Orthorhombic BaCu2HfS4 from first principles

BaCu2HfS4 was built from BaCu2HfSe4 (I222) by replacing Se by S.

Method
We optimised the atoms and lattice with plane-wave r2SCAN in our DFT code, keeping the symmetry. We then ran the hybrid HSE06 (our DFT code) on the result. For comparison we relaxed it with PBEsol (our DFT code) and the machine-learned potential PET-OMAD-S.

Computing times, on virtual CPUs of a shared AMD EPYC server
Method | k-points | One run
r2SCAN (our DFT code) | 5×5×5 | 74 s on 1 CPU
PBEsol (our DFT code) | 5×5×5 | 33 s on 1 CPU
rMS-RPBEl (VASP) | 5×5×5 | not given
SCAN (GPAW) | 5×5×5 | not given
DD-r2SCANH (VASP) | 3×3×3 | not given
HSE06 (our DFT code) | 3×3×3 | 59 s on 1 CPU
PET-OMAD-S | n/a | under 1 s on 1 CPU
One run is the wall time to compute the 8-atom cell from scratch, at fixed geometry with those k-points, plus any analysis of its bands, orbitals and charges, which differs between methods. One run of DD-r2SCANH (VASP) leaves out the run for its permittivity.

The formation energy's elemental references include the S8 molecule.

Structure
The crystal is orthorhombic (I222). Its primitive cell in extended XYZ format, in Å:
8
Lattice="-3.0749 3.7584 4.1639 3.0749 -3.7584 4.1639 3.0749 3.7584 -4.1639" pbc="T T T"
Cu 0 3.758 1.246
Cu 3.075 0 2.918
S 1.37 1.342 2.714
S 1.705 2.416 -1.45
S 1.37 -1.342 5.613
S 1.705 5.101 1.45
Ba 0 0 0
Hf 0 0 4.164

Ba has 8 S at 3.29 to 3.32 Å; Hf has 4 S at 2.40 Å.

Stability
At 0 K, r2SCAN finds no imaginary vibration at the zone centre, though PBEsol finds it unstable, with imaginary vibration at the zone centre (down to 29i cm⁻¹).

Properties
Property | Method and value
Band gap (eV) | r2SCAN gives 1.62, HSE06 gives 2.36, PBEsol gives 1.18
Formation energy (eV/atom) | r2SCAN gives −1.362, PBEsol gives −1.166, PET-OMAD-S gives −1.153
Volume per atom (Å³) | r2SCAN gives 24.06, PBEsol gives 22.69, PET-OMAD-S gives 22.64
Mean static permittivity | r2SCAN gives 13.0
Harmonic-mean electron mass (m_e) | PBEsol gives 0.524
Harmonic-mean hole mass (m_e) | r2SCAN gives 0.64, PBEsol gives 0.52
Long-wavelength refractive index | r2SCAN gives 2.43, PBEsol gives 2.69

In r2SCAN the gap is indirect; the valence edge is mainly Cu d and S p.